Crystal record: HfMo2S8 (C2/m)

HfMo2S8 was modelled from ZrMo2O8 (C2/m) by replacing O by S, then replacing Zr by Hf.

Structure relaxed by r2SCAN+rVV10 in the program VASP. Also run on that structure: the hybrid HSE06 (VASP) and LDA (VASP). Relaxed separately: rev-vdW-DF2 (Quantum ESPRESSO).

Computing times, on virtual CPUs of a shared Intel Xeon server
Method | k-points | One run
r2SCAN+rVV10 (VASP) | 5×5×5 | not given
rev-vdW-DF2 (Quantum ESPRESSO) | 5×5×5 | 3.5 min on 8 CPUs
LDA (VASP) | 5×5×5 | not given
r2SCAN-L (VASP) | 5×5×5 | not given
rSCAN (VASP) | 5×5×5 | not given
HSE06 (VASP) | 6×6×6 | not given
One run is the wall time to compute the 11-atom cell from scratch, at fixed geometry with those k-points, plus any analysis of its bands, orbitals and charges, which differs between methods. HSE06 (VASP) takes its exact exchange from every second k-point along each axis.

A machine-learned potential finds that this structure, once disturbed, distorts and gains at least 46 meV per atom. The formation energy's elemental references include the S8 molecule. HSE06 tends to make a metal's bands too wide and its moments too large, so a GGA is often nearer to measurement. The density of states is a broadened average over interpolated bands, and can be 20% or more from the value at the Fermi level itself.

Method | Formation energy (eV/atom) | Volume per atom (Å³) | Density of states within 0.4 eV of E_F (states/eV per atom)
r2SCAN+rVV10 | −0.686 | 22.44 | 0.18
HSE06 | n/a | n/a | 0.07
rev-vdW-DF2 | −0.644 | 22.12 | 0.32
LDA | n/a | n/a | 0.26

It has no band gap in r2SCAN+rVV10, and the states at the Fermi level are mainly S p and Mo d. It has none in HSE06 either.

data_HfMo2S8
_symmetry_space_group_name_H-M 'C2/m'
_symmetry_Int_Tables_number 12
_cell_length_a 10.842
_cell_length_b 7.406
_cell_length_c 6.167
_cell_angle_alpha 90
_cell_angle_beta 94.6
_cell_angle_gamma 90
loop_
_atom_site_label
_atom_site_fract_x
_atom_site_fract_y
_atom_site_fract_z
S1 0.149 0 0.3336
S2 0.6033 0 0.313
S3 0.3706 0.2646 0.1633
Hf1 0 0 0
Mo1 0.3551 0 0.3377